Relaxed structures: Ta2F

In Ta2F, every Ta atom was replaced by V or Nb. Each began in the structure of Ta2F, and the atoms and the lattice relaxed within its symmetry.

Ta2F (Fmmm), relaxed in LAK (VASP):
{"group": "Fmmm", "cell": {"a": 3.418, "b": 4.4, "c": 13.319}, "sites": [["F", "4a", 0, 0, 0], ["Ta", "8i", 0, 0, 0.1571]]}

Ta2F (Fmmm), relaxed in PBE (CP2K):
{"group": "Fmmm", "cell": {"a": 3.371, "b": 4.377, "c": 13.165}, "sites": [["F", "4a", 0, 0, 0], ["Ta", "8i", 0, 0, 0.158]]}

V2F (Fmmm), relaxed in PBEsol (our DFT code):
{"group": "Fmmm", "cell": {"a": 3.083, "b": 3.917, "c": 11.869}, "sites": [["F", "4a", 0, 0, 0], ["V", "8i", 0, 0, 0.1609]]}

V2F (Fmmm), relaxed in PBE (CP2K):
{"group": "Fmmm", "cell": {"a": 3.172, "b": 4.078, "c": 11.836}, "sites": [["F", "4a", 0, 0, 0], ["V", "8i", 0, 0, 0.1646]]}

Nb2F (Fmmm), relaxed in LAK (VASP):
{"group": "Fmmm", "cell": {"a": 3.434, "b": 4.39, "c": 13.501}, "sites": [["F", "4a", 0, 0, 0], ["Nb", "8i", 0, 0, 0.1578]]}

Nb2F (Fmmm), relaxed in PBE (CP2K):
{"group": "Fmmm", "cell": {"a": 3.378, "b": 4.361, "c": 13.291}, "sites": [["F", "4a", 0, 0, 0], ["Nb", "8i", 0, 0, 0.1589]]}

V2F (Fmmm), held on the lattice of Ta2F, relaxed in PBEsol (our DFT code):
{"group": "Fmmm", "cell": {"a": 3.328, "b": 4.319, "c": 13.092}, "sites": [["F", "4a", 0, 0, 0], ["V", "8i", 0, 0, 0.1573]]}

V2F (Fmmm), held on the lattice of Ta2F, relaxed in PBE (CP2K):
{"group": "Fmmm", "cell": {"a": 3.37, "b": 4.378, "c": 13.166}, "sites": [["F", "4a", 0, 0, 0], ["V", "8i", 0, 0, 0.1598]]}
